Relaxed structures: MgIrZn2

In MgIrZn2, a fraction x of the Zn atoms was replaced by Li. Every composition used one cell of 8 atoms with 4 of these sites, and the atoms and the lattice relaxed.

MgIrZn2 (Fmmm), relaxed in r2SCAN (VASP):
{"group": "Fmmm", "cell": {"a": 5.371, "b": 5.374, "c": 7.936}, "sites": [["Ir", "4b", 0, 0, 0.5], ["Mg", "4a", 0, 0, 0], ["Zn", "8f", 0.25, 0.25, 0.25]]}

MgIrZn2 (Fmmm), relaxed in PBEsol (VASP):
{"group": "Fmmm", "cell": {"a": 5.398, "b": 5.404, "c": 7.794}, "sites": [["Ir", "4b", 0, 0, 0.5], ["Mg", "4a", 0, 0, 0], ["Zn", "8f", 0.25, 0.25, 0.25]]}

MgIrZn2 (Fmmm), relaxed in TM (VASP):
{"group": "Fmmm", "cell": {"a": 5.347, "b": 5.355, "c": 7.881}, "sites": [["Ir", "4b", 0, 0, 0.5], ["Mg", "4a", 0, 0, 0], ["Zn", "8f", 0.25, 0.25, 0.25]]}

MgIrZn2 (Fmmm), relaxed in LDA (SIESTA):
{"group": "Fmmm", "cell": {"a": 5.285, "b": 5.287, "c": 7.818}, "sites": [["Ir", "4b", 0, 0, 0.5], ["Mg", "4a", 0, 0, 0], ["Zn", "8f", 0.25, 0.25, 0.25]]}

Mg2Ir2LiZn3 (C222), relaxed in PBEsol (VASP):
{"group": "C222", "cell": {"a": 5.479, "b": 7.566, "c": 5.473}, "sites": [["Ir", "4k", 0.25, 0.25, 0.2642], ["Li", "2a", 0, 0, 0], ["Mg", "4k", 0.25, 0.25, 0.7646], ["Zn", "2b", 0, 0.5, 0], ["Zn", "2c", 0, 0.5, 0.5], ["Zn", "2d", 0, 0, 0.5]]}

Mg2Ir2LiZn3 (C222), relaxed in TM (VASP):
{"group": "C222", "cell": {"a": 5.441, "b": 7.61, "c": 5.44}, "sites": [["Ir", "4k", 0.25, 0.25, 0.2645], ["Li", "2a", 0, 0, 0], ["Mg", "4k", 0.25, 0.25, 0.765], ["Zn", "2b", 0, 0.5, 0], ["Zn", "2c", 0, 0.5, 0.5], ["Zn", "2d", 0, 0, 0.5]]}

Mg2Ir2LiZn3 (C222), relaxed in LDA (SIESTA):
{"group": "C222", "cell": {"a": 5.369, "b": 7.581, "c": 5.363}, "sites": [["Ir", "4k", 0.25, 0.25, 0.2638], ["Li", "2a", 0, 0, 0], ["Mg", "4k", 0.25, 0.25, 0.7646], ["Zn", "2b", 0, 0.5, 0], ["Zn", "2c", 0, 0.5, 0.5], ["Zn", "2d", 0, 0, 0.5]]}

MgIrLiZn (F222), relaxed in r2SCAN (VASP):
{"group": "F222", "cell": {"a": 5.614, "b": 5.615, "c": 7.197}, "sites": [["Ir", "4b", 0, 0, 0.5], ["Li", "4d", 0.25, 0.25, 0.75], ["Mg", "4a", 0, 0, 0], ["Zn", "4c", 0.25, 0.25, 0.25]]}

MgIrLiZn (started in F222), relaxed in PBEsol (VASP):
{"group": "I-4m2", "cell": {"a": 3.975, "c": 7.099}, "sites": [["Ir", "2b", 0, 0, 0.5], ["Li", "2d", 0, 0.5, 0.75], ["Mg", "2a", 0, 0, 0], ["Zn", "2c", 0, 0.5, 0.25]]}

MgIrLiZn (started in F222), relaxed in LDA (SIESTA):
{"group": "I-4m2", "cell": {"a": 3.903, "c": 7.086}, "sites": [["Ir", "2b", 0, 0, 0.5], ["Li", "2d", 0, 0.5, 0.75], ["Mg", "2a", 0, 0, 0], ["Zn", "2c", 0, 0.5, 0.25]]}

Mg2Ir2Li3Zn (C222), relaxed in PBEsol (VASP):
{"group": "C222", "cell": {"a": 5.516, "b": 7.418, "c": 5.515}, "sites": [["Ir", "4k", 0.25, 0.25, 0.2341], ["Li", "2a", 0, 0, 0], ["Li", "2c", 0, 0.5, 0.5], ["Li", "2d", 0, 0, 0.5], ["Mg", "4k", 0.25, 0.25, 0.7352], ["Zn", "2b", 0, 0.5, 0]]}

Mg2Ir2Li3Zn (C222), relaxed in TM (VASP):
{"group": "C222", "cell": {"a": 5.565, "b": 7.176, "c": 5.573}, "sites": [["Ir", "4k", 0.25, 0.25, 0.2366], ["Li", "2a", 0, 0, 0], ["Li", "2c", 0, 0.5, 0.5], ["Li", "2d", 0, 0, 0.5], ["Mg", "4k", 0.25, 0.25, 0.7367], ["Zn", "2b", 0, 0.5, 0]]}

Mg2Ir2Li3Zn (C222), relaxed in LDA (SIESTA):
{"group": "C222", "cell": {"a": 5.495, "b": 7.173, "c": 5.494}, "sites": [["Ir", "4k", 0.25, 0.25, 0.2366], ["Li", "2a", 0, 0, 0], ["Li", "2c", 0, 0.5, 0.5], ["Li", "2d", 0, 0, 0.5], ["Mg", "4k", 0.25, 0.25, 0.7363], ["Zn", "2b", 0, 0.5, 0]]}

MgIrLi2 (Fmmm), relaxed in r2SCAN (VASP):
{"group": "Fmmm", "cell": {"a": 5.399, "b": 5.401, "c": 7.944}, "sites": [["Ir", "4b", 0, 0, 0.5], ["Li", "8f", 0.25, 0.25, 0.25], ["Mg", "4a", 0, 0, 0]]}

MgIrLi2 (started in Fmmm), relaxed in PBEsol (VASP):
{"group": "I4/mmm", "cell": {"a": 3.825, "c": 7.846}, "sites": [["Ir", "2b", 0, 0, 0.5], ["Li", "4d", 0, 0.5, 0.25], ["Mg", "2a", 0, 0, 0]]}

MgIrLi2 (Fmmm), relaxed in TM (VASP):
{"group": "Fmmm", "cell": {"a": 5.409, "b": 5.41, "c": 7.723}, "sites": [["Ir", "4b", 0, 0, 0.5], ["Li", "8f", 0.25, 0.25, 0.25], ["Mg", "4a", 0, 0, 0]]}

MgIrLi2 (Fmmm), relaxed in LDA (SIESTA):
{"group": "Fmmm", "cell": {"a": 5.383, "b": 5.384, "c": 7.598}, "sites": [["Ir", "4b", 0, 0, 0.5], ["Li", "8f", 0.25, 0.25, 0.25], ["Mg", "4a", 0, 0, 0]]}
